Relaxed structures: CsO2

Biaxial strain was applied to CsO2 in the (001) plane. Positive strain is tensile. The atoms and the rest of the lattice relaxed, so that the only stress is the imposed one.

CsO2 (I4/mmm), relaxed in optB88-vdW (SIESTA):
{"group": "I4/mmm", "cell": {"a": 4.325, "c": 7.245}, "sites": [["Cs", "2a", 0, 0, 0], ["O", "4e", 0, 0, 0.4053]]}

CsO2 (I4/mmm), -1.2% biaxial strain in the (001) plane, relaxed in r2SCAN (VASP):
{"group": "I4/mmm", "cell": {"a": 4.316, "c": 7.264}, "sites": [["Cs", "2a", 0, 0, 0], ["O", "4e", 0, 0, 0.4076]]}

CsO2 (I4/mmm), -1.2% biaxial strain in the (001) plane, relaxed in optB88-vdW (SIESTA):
{"group": "I4/mmm", "cell": {"a": 4.272, "c": 7.259}, "sites": [["Cs", "2a", 0, 0, 0], ["O", "4e", 0, 0, 0.4055]]}

CsO2 (I4/mmm), +1.2% biaxial strain in the (001) plane, relaxed in r2SCAN (VASP):
{"group": "I4/mmm", "cell": {"a": 4.421, "c": 7.239}, "sites": [["Cs", "2a", 0, 0, 0], ["O", "4e", 0, 0, 0.4073]]}

CsO2 (I4/mmm), +1.2% biaxial strain in the (001) plane, relaxed in PBEsol (VASP):
{"group": "I4/mmm", "cell": {"a": 4.375, "c": 7.13}, "sites": [["Cs", "2a", 0, 0, 0], ["O", "4e", 0, 0, 0.4061]]}

CsO2 (I4/mmm), +1.2% biaxial strain in the (001) plane, relaxed in optB88-vdW (SIESTA):
{"group": "I4/mmm", "cell": {"a": 4.376, "c": 7.235}, "sites": [["Cs", "2a", 0, 0, 0], ["O", "4e", 0, 0, 0.4051]]}

CsO2 (I4/mmm), +2.4% biaxial strain in the (001) plane, relaxed in r2SCAN (VASP):
{"group": "I4/mmm", "cell": {"a": 4.474, "c": 7.228}, "sites": [["Cs", "2a", 0, 0, 0], ["O", "4e", 0, 0, 0.4072]]}

CsO2 (I4/mmm), +2.4% biaxial strain in the (001) plane, relaxed in PBEsol (VASP):
{"group": "I4/mmm", "cell": {"a": 4.427, "c": 7.118}, "sites": [["Cs", "2a", 0, 0, 0], ["O", "4e", 0, 0, 0.406]]}

CsO2 (I4/mmm), +2.4% biaxial strain in the (001) plane, relaxed in optB88-vdW (SIESTA):
{"group": "I4/mmm", "cell": {"a": 4.428, "c": 7.222}, "sites": [["Cs", "2a", 0, 0, 0], ["O", "4e", 0, 0, 0.405]]}

CsO2 (I4/mmm), +2.4% biaxial strain in the (001) plane, other dimensions held, relaxed in r2SCAN (VASP):
{"group": "I4/mmm", "cell": {"a": 4.474, "c": 7.255}, "sites": [["Cs", "2a", 0, 0, 0], ["O", "4e", 0, 0, 0.4075]]}

CsO2 (I4/mmm), +2.4% biaxial strain in the (001) plane, other dimensions held, relaxed in PBEsol (VASP):
{"group": "I4/mmm", "cell": {"a": 4.427, "c": 7.143}, "sites": [["Cs", "2a", 0, 0, 0], ["O", "4e", 0, 0, 0.4063]]}

CsO2 (I4/mmm), +2.4% biaxial strain in the (001) plane, other dimensions held, relaxed in optB88-vdW (SIESTA):
{"group": "I4/mmm", "cell": {"a": 4.428, "c": 7.245}, "sites": [["Cs", "2a", 0, 0, 0], ["O", "4e", 0, 0, 0.4052]]}
